Trigonal Al4NP3 from first principles

This crystal was derived from In4NP3 (P3m1; itself made from InP by substitution) by replacing In by Al.

Method
We optimised the atoms and lattice with plane-wave r2SCAN in our DFT code, keeping the symmetry. We then ran the hybrid HSE06 (our DFT code) on the result. For comparison we relaxed it with PBEsol (our DFT code).

Computing times, on virtual CPUs of a shared AMD EPYC server
Method | k-points | One run
r2SCAN (our DFT code) | 8×8×2 | 20 s on 1 CPU
r2SCAN (VASP) | 8×8×2 | not given
PBEsol (our DFT code) | 8×8×2 | 8.6 s on 1 CPU
r2SCAN+rVV10 (our DFT code) | 8×8×2 | 9.3 s on 1 CPU
B1WC (VASP) | 4×4×1 | not given
HSE06 (our DFT code) | 6×6×2 | 50 s on 1 CPU
One run is the wall time to compute the 8-atom cell from scratch, at fixed geometry with those k-points, plus any analysis of its bands, orbitals and charges, which differs between methods. Semilocal runs correct the energies, forces and stresses of HSE06 (our DFT code) for a coarse k-mesh, and a single run's time leaves them out.

The formation energy's elemental references include orthorhombic P. The hardness isn't simulated, but is estimated as 0.151 times the shear modulus, by Teter's empirical rule. In tests on known covalent crystals, that was typically within 20% of the measured hardness, and at times 50% off. It leaves out the hardening of real samples by alloying, dopants and other defects. The HSE06 k-mesh is coarse, which can put its gap about 0.1 eV off.

Structure
The crystal is trigonal (P3m1). Its primitive cell in extended XYZ format, in Å:
8
Lattice="3.6884 0 0 -1.8442 3.1942 0 0 0 12.0979" pbc="T T T"
N 0 2.129 8.294
P 1.844 1.065 5.509
P 0 2.129 2.26
P 1.844 1.065 11.111
Al 1.844 1.065 3.139
Al 0 2.129 11.986
Al 1.844 1.065 8.75
Al 0 2.129 6.417

Properties
Property | r2SCAN | HSE06 | PBEsol
Band gap (eV) | 0.92 | 1.25 | 0.40
Formation energy (eV/atom) | −0.707 | n/a | −0.565
Volume per atom (Å³) | 17.82 | n/a | 17.74
Bulk modulus (GPa) | n/a | n/a | 98
Vickers hardness estimate (GPa) | n/a | n/a | 6.5

In r2SCAN the gap is direct; the valence edge is mainly P p. The tight-binding model GFN1-xTB disagrees on the volume per atom, giving 19.40 Å³.

Stability
At 0 K, r2SCAN finds it unstable, with imaginary vibration at the zone centre (down to 47i cm⁻¹), though PBEsol finds no imaginary vibration at the zone centre.